MoPd6Au2 (C2/m)

MoPd6Au2 was built from CrPd6Au2 (C2/m) by replacing Cr by Mo.

How was it computed?
Our DFT code relaxed the cell in PBEsol, with our DFT code's soft PAW datasets, plane waves to 420 eV, Gaussian smearing of 0.1 eV. A copy was also relaxed with the hybrid HSE06 (our DFT code), the machine-learned potential MACE-MPA-0 and the hybrid HSE12s (our DFT code).

Computing times, on virtual CPUs of a shared AMD EPYC server
Method | k-points | One run
PBEsol (our DFT code) | 10×10×4 | 97 s on 1 CPU
r2SCAN (VASP) | 10×10×4 | not given
HSE12s (our DFT code) | 10×10×4 | 86 s on 12 CPUs
HSE06 (our DFT code) | 10×10×4 | 90 s on 12 CPUs
MACE-MPA-0 | n/a | under 1 s on 1 CPU
PBEsol+DMFT (w2dynamics) | 10×10×4 | not given
One run is the wall time to compute the 9-atom cell from scratch, at fixed geometry with those k-points, plus any analysis of its bands, orbitals and charges, which differs between methods. DMFT's k-points and times are for primitive cells, which can have fewer atoms, and one run covers its bands and all the iterations of its loop.

HSE06 tends to make a metal's bands too wide and its moments too large, so a GGA is often nearer to measurement. HSE12s tends to make a metal's bands too wide and its moments too large, so a GGA is often nearer to measurement. HSE12s is a refit of the screened hybrid HSE06, with more exact exchange of half the range. The density of states is a broadened average over interpolated bands, and can be 20% or more from the value at the Fermi level itself.

Where are the atoms?
data_MoPd6Au2
_symmetry_space_group_name_H-M 'C2/m'
_symmetry_Int_Tables_number 12
_cell_length_a 8.766
_cell_length_b 3.945
_cell_length_c 8.264
_cell_angle_alpha 90
_cell_angle_beta 108.58
_cell_angle_gamma 90
loop_
_atom_site_label
_atom_site_fract_x
_atom_site_fract_y
_atom_site_fract_z
Mo1 0 0 0
Pd1 0.0003 0 0.6736
Pd2 0.3335 0 0.1064
Pd3 0.3364 0 0.4446
Au1 0.6653 0 0.2229

What does the calculation predict?
Method | Volume per atom (Å³) | Bulk modulus (GPa) | Density of states at E_F (states/eV per atom)
PBEsol | 15.05 | n/a | 0.97
HSE06 | 15.38 | n/a | 0.58
MACE-MPA-0 | 15.88 | 170 | n/a
HSE12s | 15.36 | n/a | 0.55

It has no band gap in PBEsol, and the states at the Fermi level are mainly Pd d and Mo d. It has none in HSE12s or HSE06 either. Dynamical mean-field theory (PBEsol+DMFT in w2dynamics; U = 3.2 eV and J = 0.53 eV on Mo d; U = 5.1 eV and J = 0.7 eV on Pd d) describes the paramagnet at 600 K. Such results depend on U and J. The paramagnet is a Fermi liquid. It has a mass enhancement of 1.2 and no large unscreened d moment.

What is known of its stability?
At 0 K, MACE-MPA-0 finds no imaginary vibration in a supercell of 72 atoms.